Relaxed structures: LaY2Co4Ga2

In LaY2Co4Ga2, every Ga atom was replaced by In, Sn or Pb. Each began in the structure of LaY2Co4Ga2, and the atoms and the lattice relaxed within its symmetry.

LaY2Co4In2 (C2/m), spin-polarized, relaxed in PBEsol (VASP):
{"group": "C2/m", "cell": {"a": 9.803, "b": 4.256, "c": 8.3, "beta": 95.38}, "sites": [["Co", "4i", 0.0706, 0, 0.613], ["Co", "4i", 0.2492, 0, 0.926], ["In", "4i", 0.1739, 0.5, 0.7664], ["La", "2a", 0, 0, 0], ["Y", "4i", 0.1334, 0.5, 0.3822]]}

LaY2Co4Sn2 (C2/m), spin-polarized, relaxed in PBEsol (VASP):
{"group": "C2/m", "cell": {"a": 9.966, "b": 4.208, "c": 8.275, "beta": 96.68}, "sites": [["Co", "4i", 0.0722, 0, 0.6125], ["Co", "4i", 0.2433, 0.5, 0.0775], ["La", "2a", 0, 0, 0], ["Sn", "4i", 0.1743, 0.5, 0.769], ["Y", "4i", 0.131, 0.5, 0.3817]]}

LaY2Co4Pb2 (C2/m), spin-polarized, relaxed in PBEsol (VASP):
{"group": "C2/m", "cell": {"a": 9.973, "b": 4.252, "c": 8.435, "beta": 95.1}, "sites": [["Co", "4i", 0.0688, 0, 0.6082], ["Co", "4i", 0.2448, 0.5, 0.0735], ["La", "2a", 0, 0, 0], ["Pb", "4i", 0.1735, 0.5, 0.7668], ["Y", "4i", 0.1312, 0.5, 0.3835]]}

LaY2Co4Pb2 (C2/m), held on the lattice of LaY2Co4Ga2, spin-polarized, relaxed in r2SCAN (VASP):
{"group": "C2/m", "cell": {"a": 10.271, "b": 4.181, "c": 8.005, "beta": 100.88}, "sites": [["Co", "4i", 0.0724, 0, 0.6142], ["Co", "4i", 0.2434, 0.5, 0.0724], ["La", "2a", 0, 0, 0], ["Pb", "4i", 0.1863, 0.5, 0.7529], ["Y", "4i", 0.1221, 0.5, 0.3723]]}

LaY2Co4Pb2 (C2/m), held on the lattice of LaY2Co4Ga2, spin-polarized, relaxed in PBEsol (VASP):
{"group": "C2/m", "cell": {"a": 9.81, "b": 4.056, "c": 7.972, "beta": 97.98}, "sites": [["Co", "4i", 0.0724, 0, 0.6123], ["Co", "4i", 0.225, 0.5, 0.0784], ["La", "2a", 0, 0, 0], ["Pb", "4i", 0.1829, 0.5, 0.7624], ["Y", "4i", 0.1249, 0.5, 0.3774]]}
